Crystal record: Zr3NbCN3 (Amm2)

The starting structure is that of ZrN (Fm-3m), with 1/4 of the Zr replaced by Nb and 1/4 of the N replaced by C in one ordered arrangement.

How was it computed?
Structure relaxed by r2SCAN in our DFT code. Relaxed separately: PBEsol (our DFT code) and the machine-learned potential PET-MAD-S 1.6.

Computing times, on virtual CPUs of a shared AMD EPYC server
Method | k-points | One run
r2SCAN (our DFT code) | 12×7×7 | 1.7 min on 1 CPU
PBEsol (our DFT code) | 12×7×7 | 50 s on 1 CPU
rMS-RPBEl (VASP) | 12×7×7 | not given
r2SCAN+SOC (our DFT code) | 12×7×7 | 3.6 min on 8 CPUs
HSE06 (our DFT code) | 10×6×6 | 2.7 min on 4 CPUs
HSE12s+SOC (our DFT code) | 10×6×6 | 6.1 min on 12 CPUs
PET-MAD-S 1.6 | n/a | under 1 s on 1 CPU
PBEsol+DMFT (w2dynamics) | 12×8×8 | not given
One run is the wall time to compute the 8-atom cell from scratch, at fixed geometry with those k-points, plus any analysis of its bands, orbitals and charges, which differs between methods. DMFT's k-points and times are for primitive cells, which can have fewer atoms, and one run covers its bands and all the iterations of its loop.

The formation energy's elemental references include diamond-cubic C. The density of states is a broadened average over interpolated bands, and can be 20% or more from the value at the Fermi level itself. A review of the runs doubts the density of states from HSE06 (our DFT code) and HSE12s+SOC (our DFT code), as the k-mesh, or the interpolation on it, may be too coarse.

Where are the atoms?
Orthorhombic, Amm2 (No. 38), with a = 3.232 Å, b = 6.468 Å, c = 9.145 Å
C 2a (0, 0, 0.002)
N 2a (0, 0, 0.499), 4e (1/2, 0.248, 0.250)
Zr 2a (0, 0, 0.756), 4e (1/2, 0.249, 0.001)
Nb 2a (0, 0, 0.240)

What does the calculation predict?
Formation energy (eV/atom): r2SCAN gives −1.571, PBEsol gives −1.538, PET-MAD-S 1.6 gives −1.598
Volume per atom (Å³): r2SCAN gives 11.95, PBEsol gives 11.67, PET-MAD-S 1.6 gives 12.04
Bulk modulus (GPa): PBEsol gives 273, PET-MAD-S 1.6 gives 221
Density of states at E_F (states/eV per atom): r2SCAN gives 0.32, PBEsol gives 0.33
Shear modulus (GPa): PBEsol gives 172, PET-MAD-S 1.6 gives 142
Debye temperature from elasticity (K): PBEsol gives 697, PET-MAD-S 1.6 gives 638

It has no band gap in r2SCAN, and the states at the Fermi level are mainly Zr d and Nb d. It has none in HSE06 or HSE12s+SOC either. Dynamical mean-field theory (PBEsol+DMFT in w2dynamics; U = 3.1 eV and J = 0.48 eV on Nb d; a static U of 6 eV on N p) describes the paramagnet at 600 K. Such results depend on U and J, and some true Mott insulators stay metals. The paramagnet is a Fermi liquid. It has a mass enhancement of 1.1 and no large unscreened d moment.

What is known of its stability?
At 0 K, PBEsol finds an imaginary vibration in a supercell of 128 atoms, which may only come from too few k-points.